Relaxed structures: NbW4CN4

In NbW4CN4, one N atom in 16 (site 2 of 4) was replaced by B, O or As. All runs used one cell of 40 atoms, in which the atoms and the lattice relaxed.

NbW4CN4 (P3m1), relaxed in r2SCAN+D3(BJ)-ATM:
{"group": "P3m1", "cell": {"a": 2.888, "c": 14.314}, "sites": [["C", "1c", "2/3", "1/3", 0.6063], ["N", "1c", "2/3", "1/3", 0.2007], ["N", "1c", "2/3", "1/3", 0.3938], ["N", "1c", "2/3", "1/3", 0.8011], ["N", "1c", "2/3", "1/3", 0.9983], ["Nb", "1b", "1/3", "2/3", 0.5009], ["W", "1b", "1/3", "2/3", 0.0992], ["W", "1b", "1/3", "2/3", 0.2984], ["W", "1b", "1/3", "2/3", 0.7007], ["W", "1b", "1/3", "2/3", 0.9005]]}

NbW4CN4 (P3m1), relaxed in HSEsol:
{"group": "P3m1", "cell": {"a": 2.866, "c": 14.164}, "sites": [["C", "1c", "2/3", "1/3", 0.6059], ["N", "1c", "2/3", "1/3", 0.2007], ["N", "1c", "2/3", "1/3", 0.3942], ["N", "1c", "2/3", "1/3", 0.8011], ["N", "1c", "2/3", "1/3", 0.9983], ["Nb", "1b", "1/3", "2/3", 0.5005], ["W", "1b", "1/3", "2/3", 0.0993], ["W", "1b", "1/3", "2/3", 0.2983], ["W", "1b", "1/3", "2/3", 0.7009], ["W", "1b", "1/3", "2/3", 0.9008]]}

B substituting for N (site 2 of 4) in NbW4CN4 (P3m1), 1 in 16, relaxed in r2SCAN:
{"group": "P3m1", "cell": {"a": 5.804, "c": 14.3}, "sites": [["B", "1a", 0, 0, 0.1981], ["C", "1a", 0, 0, 0.6065], ["C", "3d", 0.5001, 0.0002, 0.6064], ["N", "1a", 0, 0, 0.3933], ["N", "1a", 0, 0, 0.8027], ["N", "1a", 0, 0, 0.9998], ["N", "3d", 0.0005, 0.5003, 0.8015], ["N", "3d", 0.0039, 0.5019, 0.9997], ["N", "3d", 0.004, 0.502, 0.3932], ["N", "3d", 0.502, 0.004, 0.1999], ["Nb", "1b", "1/3", "2/3", 0.501], ["Nb", "3d", 0.333, 0.1665, 0.5008], ["W", "1b", "1/3", "2/3", 0.0987], ["W", "1b", "1/3", "2/3", 0.2977], ["W", "1b", "1/3", "2/3", 0.7006], ["W", "1b", "1/3", "2/3", 0.9006], ["W", "3d", 0.3335, 0.1668, 0.7009], ["W", "3d", 0.3337, 0.1668, 0.0991], ["W", "3d", 0.3346, 0.1673, 0.2981], ["W", "3d", 0.335, 0.1675, 0.9007]]}

B substituting for N (site 2 of 4) in NbW4CN4 (P3m1), 1 in 16, relaxed in PBEsol:
{"group": "P3m1", "cell": {"a": 5.776, "c": 14.237}, "sites": [["B", "1a", 0, 0, 0.1983], ["C", "1a", 0, 0, 0.6059], ["C", "3d", 0.5001, 0.0003, 0.6058], ["N", "1a", 0, 0, 0.394], ["N", "1a", 0, 0, 0.8019], ["N", "1a", 0, 0, 0.9993], ["N", "3d", 0.0002, 0.5001, 0.8012], ["N", "3d", 0.0037, 0.5019, 0.3942], ["N", "3d", 0.004, 0.502, 0.9996], ["N", "3d", 0.5018, 0.0035, 0.2002], ["Nb", "1b", "1/3", "2/3", 0.5007], ["Nb", "3d", 0.333, 0.1665, 0.5005], ["W", "1b", "1/3", "2/3", 0.0988], ["W", "1b", "1/3", "2/3", 0.298], ["W", "1b", "1/3", "2/3", 0.7007], ["W", "1b", "1/3", "2/3", 0.9002], ["W", "3d", 0.3334, 0.1667, 0.7009], ["W", "3d", 0.3344, 0.1672, 0.9006], ["W", "3d", 0.3352, 0.1676, 0.0992], ["W", "3d", 0.3356, 0.1678, 0.2985]]}

B substituting for N (site 2 of 4) in NbW4CN4 (P3m1), 1 in 16, relaxed in r2SCAN+D3(BJ)-ATM:
{"group": "P3m1", "cell": {"a": 5.794, "c": 14.279}, "sites": [["B", "1a", 0, 0, 0.1982], ["C", "1a", 0, 0, 0.6064], ["C", "3d", 0.5001, 0.0002, 0.6063], ["N", "1a", 0, 0, 0.3934], ["N", "1a", 0, 0, 0.8026], ["N", "1a", 0, 0, 0.9999], ["N", "3d", 0.0005, 0.5003, 0.8014], ["N", "3d", 0.0038, 0.5019, 0.9997], ["N", "3d", 0.004, 0.502, 0.3933], ["N", "3d", 0.502, 0.0039, 0.1999], ["Nb", "1b", "1/3", "2/3", 0.5009], ["Nb", "3d", 0.333, 0.1665, 0.5008], ["W", "1b", "1/3", "2/3", 0.0988], ["W", "1b", "1/3", "2/3", 0.2977], ["W", "1b", "1/3", "2/3", 0.7006], ["W", "1b", "1/3", "2/3", 0.9006], ["W", "3d", 0.3335, 0.1668, 0.7009], ["W", "3d", 0.3336, 0.1668, 0.0992], ["W", "3d", 0.3346, 0.1673, 0.2981], ["W", "3d", 0.3351, 0.1676, 0.9007]]}

B substituting for N (site 2 of 4) in NbW4CN4 (P3m1), 1 in 16, relaxed in HSE06:
{"group": "P3m1", "cell": {"a": 5.777, "c": 14.217}, "sites": [["B", "1a", 0, 0, 0.1984], ["C", "1a", 0, 0, 0.6061], ["C", "3d", 0.5002, 0.0003, 0.6059], ["N", "1a", 0, 0, 0.0011], ["N", "1a", 0, 0, 0.3934], ["N", "1a", 0, 0, 0.803], ["N", "3d", 0.0011, 0.5006, 0.8009], ["N", "3d", 0.0042, 0.5021, 0.3936], ["N", "3d", 0.0042, 0.5021, 0.9996], ["N", "3d", 0.5021, 0.0042, 0.2001], ["Nb", "1b", "1/3", "2/3", 0.5008], ["Nb", "3d", 0.333, 0.1665, 0.5007], ["W", "1b", "1/3", "2/3", 0.0987], ["W", "1b", "1/3", "2/3", 0.2979], ["W", "1b", "1/3", "2/3", 0.7005], ["W", "1b", "1/3", "2/3", 0.9006], ["W", "3d", 0.3336, 0.1668, 0.7009], ["W", "3d", 0.3337, 0.1669, 0.0988], ["W", "3d", 0.3352, 0.1676, 0.2985], ["W", "3d", 0.3369, 0.1684, 0.9008]]}

B substituting for N (site 2 of 4) in NbW4CN4 (P3m1), 1 in 16, relaxed in HSEsol:
{"group": "P3m1", "cell": {"a": 5.748, "c": 14.145}, "sites": [["B", "1a", 0, 0, 0.1983], ["C", "1a", 0, 0, 0.6061], ["C", "3d", 0.5002, 0.0004, 0.6059], ["N", "1a", 0, 0, 0.0009], ["N", "1a", 0, 0, 0.3935], ["N", "1a", 0, 0, 0.8029], ["N", "3d", 0.001, 0.5005, 0.8009], ["N", "3d", 0.0041, 0.5021, 0.3938], ["N", "3d", 0.0045, 0.5022, 0.9996], ["N", "3d", 0.5021, 0.0042, 0.2], ["Nb", "1b", "1/3", "2/3", 0.5007], ["Nb", "3d", 0.333, 0.1665, 0.5006], ["W", "1b", "1/3", "2/3", 0.0987], ["W", "1b", "1/3", "2/3", 0.2979], ["W", "1b", "1/3", "2/3", 0.7007], ["W", "1b", "1/3", "2/3", 0.9005], ["W", "3d", 0.3336, 0.1668, 0.7011], ["W", "3d", 0.3344, 0.1672, 0.0987], ["W", "3d", 0.3355, 0.1678, 0.2985], ["W", "3d", 0.3367, 0.1684, 0.9008]]}

O substituting for N (site 2 of 4) in NbW4CN4 (P3m1), 1 in 16, relaxed in r2SCAN:
{"group": "P3m1", "cell": {"a": 5.791, "c": 14.459}, "sites": [["C", "1a", 0, 0, 0.607], ["C", "3d", 0.5001, 0.0002, 0.6068], ["N", "1a", 0, 0, 0.3954], ["N", "1a", 0, 0, 0.7998], ["N", "1a", 0, 0, 0.991], ["N", "3d", 0.0048, 0.5024, 0.2071], ["N", "3d", 0.0101, 0.5051, 0.9897], ["N", "3d", 0.5005, 0.001, 0.3968], ["N", "3d", 0.5006, 0.0013, 0.7993], ["Nb", "1b", "1/3", "2/3", 0.5024], ["Nb", "3d", 0.3327, 0.1664, 0.5021], ["O", "1a", 0, 0, 0.2113], ["W", "1b", "1/3", "2/3", 0.0988], ["W", "1b", "1/3", "2/3", 0.302], ["W", "1b", "1/3", "2/3", 0.7], ["W", "1b", "1/3", "2/3", 0.8964], ["W", "3d", 0.3336, 0.1668, 0.8984], ["W", "3d", 0.3338, 0.1669, 0.7], ["W", "3d", 0.3429, 0.1715, 0.3016], ["W", "3d", 0.3776, 0.1888, 0.0967]]}

O substituting for N (site 2 of 4) in NbW4CN4 (P3m1), 1 in 16, relaxed in PBEsol:
{"group": "P3m1", "cell": {"a": 5.764, "c": 14.368}, "sites": [["C", "1a", 0, 0, 0.6063], ["C", "3d", 0.5001, 0.0002, 0.6062], ["N", "1a", 0, 0, 0.3961], ["N", "1a", 0, 0, 0.7997], ["N", "1a", 0, 0, 0.9932], ["N", "3d", 0.0034, 0.5017, 0.2059], ["N", "3d", 0.0105, 0.5052, 0.9912], ["N", "3d", 0.5007, 0.0014, 0.3972], ["N", "3d", 0.5008, 0.0016, 0.7993], ["Nb", "1b", "1/3", "2/3", 0.5017], ["Nb", "3d", 0.3327, 0.1664, 0.5016], ["O", "1a", 0, 0, 0.2111], ["W", "1b", "1/3", "2/3", 0.0986], ["W", "1b", "1/3", "2/3", 0.3015], ["W", "1b", "1/3", "2/3", 0.7002], ["W", "1b", "1/3", "2/3", 0.8966], ["W", "3d", 0.3336, 0.1668, 0.7002], ["W", "3d", 0.3338, 0.1669, 0.899], ["W", "3d", 0.3421, 0.1711, 0.3014], ["W", "3d", 0.3719, 0.186, 0.0964]]}

O substituting for N (site 2 of 4) in NbW4CN4 (P3m1), 1 in 16, relaxed in r2SCAN+D3(BJ)-ATM:
{"group": "P3m1", "cell": {"a": 5.781, "c": 14.435}, "sites": [["C", "1a", 0, 0, 0.6069], ["C", "3d", 0.5001, 0.0002, 0.6067], ["N", "1a", 0, 0, 0.3953], ["N", "1a", 0, 0, 0.7998], ["N", "1a", 0, 0, 0.9914], ["N", "3d", 0.0047, 0.5024, 0.207], ["N", "3d", 0.0102, 0.5051, 0.9899], ["N", "3d", 0.5005, 0.001, 0.3969], ["N", "3d", 0.5006, 0.0013, 0.7993], ["Nb", "1b", "1/3", "2/3", 0.5023], ["Nb", "3d", 0.3328, 0.1664, 0.5021], ["O", "1a", 0, 0, 0.2108], ["W", "1b", "1/3", "2/3", 0.0985], ["W", "1b", "1/3", "2/3", 0.3019], ["W", "1b", "1/3", "2/3", 0.7], ["W", "1b", "1/3", "2/3", 0.8963], ["W", "3d", 0.3336, 0.1668, 0.8985], ["W", "3d", 0.3338, 0.1669, 0.7001], ["W", "3d", 0.3429, 0.1714, 0.3016], ["W", "3d", 0.3769, 0.1885, 0.0968]]}

O substituting for N (site 2 of 4) in NbW4CN4 (P3m1), 1 in 16, relaxed in HSE06:
{"group": "P3m1", "cell": {"a": 5.767, "c": 14.38}, "sites": [["C", "1a", 0, 0, 0.6065], ["C", "3d", 0.5001, 0.0002, 0.6064], ["N", "1a", 0, 0, 0.396], ["N", "1a", 0, 0, 0.7994], ["N", "1a", 0, 0, 0.9905], ["N", "3d", 0.0058, 0.5029, 0.2076], ["N", "3d", 0.0109, 0.5054, 0.9892], ["N", "3d", 0.5003, 0.0007, 0.3974], ["N", "3d", 0.5005, 0.001, 0.799], ["Nb", "1b", "1/3", "2/3", 0.5023], ["Nb", "3d", 0.3327, 0.1663, 0.502], ["O", "1a", 0, 0, 0.2127], ["W", "1b", "1/3", "2/3", 0.1004], ["W", "1b", "1/3", "2/3", 0.3025], ["W", "1b", "1/3", "2/3", 0.6998], ["W", "1b", "1/3", "2/3", 0.8966], ["W", "3d", 0.334, 0.167, 0.6999], ["W", "3d", 0.3349, 0.1674, 0.8982], ["W", "3d", 0.3432, 0.1716, 0.3018], ["W", "3d", 0.3793, 0.1896, 0.0963]]}

O substituting for N (site 2 of 4) in NbW4CN4 (P3m1), 1 in 16, relaxed in HSEsol:
{"group": "P3m1", "cell": {"a": 5.736, "c": 14.295}, "sites": [["C", "1a", 0, 0, 0.6065], ["C", "3d", 0.5001, 0.0003, 0.6063], ["N", "1a", 0, 0, 0.3958], ["N", "1a", 0, 0, 0.7996], ["N", "1a", 0, 0, 0.9914], ["N", "3d", 0.0057, 0.5028, 0.2071], ["N", "3d", 0.0113, 0.5056, 0.9898], ["N", "3d", 0.5005, 0.0009, 0.3973], ["N", "3d", 0.5006, 0.0011, 0.7991], ["Nb", "1b", "1/3", "2/3", 0.5019], ["Nb", "3d", 0.3327, 0.1663, 0.5017], ["O", "1a", 0, 0, 0.2119], ["W", "1b", "1/3", "2/3", 0.1003], ["W", "1b", "1/3", "2/3", 0.3022], ["W", "1b", "1/3", "2/3", 0.7001], ["W", "1b", "1/3", "2/3", 0.8967], ["W", "3d", 0.334, 0.167, 0.7002], ["W", "3d", 0.3351, 0.1675, 0.8985], ["W", "3d", 0.3429, 0.1715, 0.3014], ["W", "3d", 0.3779, 0.189, 0.0964]]}

As substituting for N (site 2 of 4) in NbW4CN4 (P3m1), 1 in 16, relaxed in r2SCAN:
{"group": "P3m1", "cell": {"a": 5.843, "c": 14.604}, "sites": [["As", "1a", 0, 0, 0.195], ["C", "1a", 0, 0, 0.6085], ["C", "3d", 0.0002, 0.5001, 0.6084], ["N", "1a", 0, 0, 0.3998], ["N", "1a", 0, 0, 0.7972], ["N", "1a", 0, 0, 0.981], ["N", "3d", 0.0034, 0.5017, 0.987], ["N", "3d", 0.0044, 0.5022, 0.4016], ["N", "3d", 0.5001, 0.0002, 0.7984], ["N", "3d", 0.501, 0.0019, 0.2148], ["Nb", "1b", "1/3", "2/3", 0.5044], ["Nb", "3d", 0.3324, 0.1662, 0.5044], ["W", "1b", "1/3", "2/3", 0.0843], ["W", "1b", "1/3", "2/3", 0.3044], ["W", "1b", "1/3", "2/3", 0.7], ["W", "1b", "1/3", "2/3", 0.8944], ["W", "3d", 0.3309, 0.1654, 0.8953], ["W", "3d", 0.3334, 0.1667, 0.7], ["W", "3d", 0.3488, 0.1744, 0.3082], ["W", "3d", 0.3794, 0.1897, 0.0922]]}

As substituting for N (site 2 of 4) in NbW4CN4 (P3m1), 1 in 16, relaxed in PBEsol:
{"group": "P3m1", "cell": {"a": 5.814, "c": 14.477}, "sites": [["As", "1a", 0, 0, 0.1947], ["C", "1a", 0, 0, 0.6076], ["C", "3d", 0.0002, 0.5001, 0.6077], ["N", "1a", 0, 0, 0.3998], ["N", "1a", 0, 0, 0.7971], ["N", "1a", 0, 0, 0.983], ["N", "3d", 0.0036, 0.5018, 0.2104], ["N", "3d", 0.0048, 0.5024, 0.4017], ["N", "3d", 0.0088, 0.5044, 0.9899], ["N", "3d", 0.5005, 0.001, 0.7988], ["Nb", "1b", "1/3", "2/3", 0.504], ["Nb", "3d", 0.3321, 0.1661, 0.5035], ["W", "1b", "1/3", "2/3", 0.0965], ["W", "1b", "1/3", "2/3", 0.3045], ["W", "1b", "1/3", "2/3", 0.7009], ["W", "1b", "1/3", "2/3", 0.8969], ["W", "3d", 0.334, 0.167, 0.7001], ["W", "3d", 0.335, 0.1675, 0.8961], ["W", "3d", 0.3508, 0.1754, 0.3068], ["W", "3d", 0.3733, 0.1866, 0.0899]]}

As substituting for N (site 2 of 4) in NbW4CN4 (P3m1), 1 in 16, relaxed in r2SCAN+D3(BJ)-ATM:
{"group": "P3m1", "cell": {"a": 5.831, "c": 14.574}, "sites": [["As", "1a", 0, 0, 0.1951], ["C", "1a", 0, 0, 0.6084], ["C", "3d", 0.0001, 0.5001, 0.6083], ["N", "1a", 0, 0, 0.3998], ["N", "1a", 0, 0, 0.7972], ["N", "1a", 0, 0, 0.9814], ["N", "3d", 0.004, 0.502, 0.9873], ["N", "3d", 0.0046, 0.5023, 0.4015], ["N", "3d", 0.5001, 0.0003, 0.7985], ["N", "3d", 0.5007, 0.0013, 0.2141], ["Nb", "1b", "1/3", "2/3", 0.5044], ["Nb", "3d", 0.3324, 0.1662, 0.5044], ["W", "1b", "1/3", "2/3", 0.0853], ["W", "1b", "1/3", "2/3", 0.3043], ["W", "1b", "1/3", "2/3", 0.7001], ["W", "1b", "1/3", "2/3", 0.8946], ["W", "3d", 0.3312, 0.1656, 0.8954], ["W", "3d", 0.3334, 0.1667, 0.7], ["W", "3d", 0.349, 0.1745, 0.3081], ["W", "3d", 0.3788, 0.1894, 0.0922]]}

As substituting for N (site 2 of 4) in NbW4CN4 (P3m1), 1 in 16, relaxed in HSE06:
{"group": "P3m1", "cell": {"a": 5.815, "c": 14.54}, "sites": [["As", "1a", 0, 0, 0.1955], ["C", "1a", 0, 0, 0.6082], ["C", "3d", 0.0003, 0.5001, 0.6081], ["N", "1a", 0, 0, 0.4004], ["N", "1a", 0, 0, 0.7969], ["N", "1a", 0, 0, 0.9808], ["N", "3d", 0.003, 0.5015, 0.9861], ["N", "3d", 0.0044, 0.5022, 0.402], ["N", "3d", 0.5001, 0.0003, 0.7979], ["N", "3d", 0.5017, 0.0034, 0.2159], ["Nb", "1b", "1/3", "2/3", 0.5044], ["Nb", "3d", 0.3323, 0.1662, 0.5046], ["W", "1b", "1/3", "2/3", 0.0822], ["W", "1b", "1/3", "2/3", 0.3048], ["W", "1b", "1/3", "2/3", 0.6999], ["W", "1b", "1/3", "2/3", 0.8938], ["W", "3d", 0.3305, 0.1653, 0.8952], ["W", "3d", 0.3332, 0.1666, 0.6999], ["W", "3d", 0.3485, 0.1742, 0.3089], ["W", "3d", 0.3811, 0.1905, 0.0924]]}

As substituting for N (site 2 of 4) in NbW4CN4 (P3m1), 1 in 16, relaxed in HSEsol:
{"group": "P3m1", "cell": {"a": 5.786, "c": 14.435}, "sites": [["As", "1a", 0, 0, 0.1953], ["C", "1a", 0, 0, 0.6081], ["C", "3d", 0.0002, 0.5001, 0.608], ["N", "1a", 0, 0, 0.4001], ["N", "1a", 0, 0, 0.7973], ["N", "1a", 0, 0, 0.982], ["N", "3d", 0.0047, 0.5024, 0.4017], ["N", "3d", 0.0049, 0.5024, 0.9871], ["N", "3d", 0.5002, 0.0003, 0.7983], ["N", "3d", 0.5009, 0.0018, 0.2139], ["Nb", "1b", "1/3", "2/3", 0.504], ["Nb", "3d", 0.3323, 0.1662, 0.5041], ["W", "1b", "1/3", "2/3", 0.0848], ["W", "1b", "1/3", "2/3", 0.3042], ["W", "1b", "1/3", "2/3", 0.7003], ["W", "1b", "1/3", "2/3", 0.8945], ["W", "3d", 0.3315, 0.1658, 0.8959], ["W", "3d", 0.3332, 0.1666, 0.7003], ["W", "3d", 0.3492, 0.1746, 0.3082], ["W", "3d", 0.38, 0.19, 0.0923]]}
